Computed properties of Mg4PtZnGe2 (P-6m2)

This crystal was derived from Mg4PtPdGe2 (P-6m2) by replacing Pd by Zn.

Our DFT code relaxed the cell in r2SCAN, with our DFT code's soft PAW datasets, plane waves to 500 eV, Gaussian smearing of 0.1 eV. A copy was also relaxed with the hybrid HSE06 (our DFT code) and PBEsol (our DFT code).

Computing times, on virtual CPUs of a shared Intel Xeon server
Method | k-points | One run
r2SCAN (our DFT code) | 9×9×4 | 86 s on 1 CPU
r2SCAN (VASP) | 9×9×4 | not given
PBEsol (our DFT code) | 9×9×4 | 33 s on 1 CPU
r2SCAN+SOC (our DFT code) | 9×9×4 | 2 min on 2 CPUs
HSE06 (our DFT code) | 7×7×3 | 68 s on 4 CPUs
One run is the wall time to compute the 8-atom cell from scratch, at fixed geometry with those k-points, plus any analysis of its bands, orbitals and charges, which differs between methods.

HSE06 tends to make a metal's bands too wide and its moments too large, so a GGA is often nearer to measurement. The density of states is a broadened average over interpolated bands, and can be 20% or more from the value at the Fermi level itself.

The crystal is hexagonal (P-6m2). Its primitive cell in JSON:
{"lattice_angstrom": [[4.4267, 0.0, 0.0], [-2.2134, 3.8337, 0.0], [0.0, 0.0, 8.6554]], "species": ["Mg", "Mg", "Mg", "Mg", "Ge", "Ge", "Zn", "Pt"], "fractional": [[0.0, 0.0, 0.3382], [0.0, 0.0, 0.6618], [0.3333, 0.6667, 0.1726], [0.3333, 0.6667, 0.8274], [0.6667, 0.3333, 0.0], [0.6667, 0.3333, 0.5], [0.0, 0.0, 0.0], [0.3333, 0.6667, 0.5]]}

At 0 K, PBEsol finds an imaginary vibration in a supercell of 256 atoms, which may only come from too few k-points.

Property | Method and value
Formation energy (eV/atom) | r2SCAN gives −0.241, HSE06 gives −0.272, PBEsol gives −0.255
Volume per atom (Å³) | r2SCAN gives 18.36, HSE06 gives 18.50, PBEsol gives 18.25
Bulk modulus (GPa) | PBEsol gives 71
Density of states at E_F (states/eV per atom) | r2SCAN gives 0.38, HSE06 gives 0.29, PBEsol gives 0.39
Highest phonon at Γ (cm⁻¹) | HSE06 gives 317

It has no band gap in r2SCAN. It has none in HSE06 either.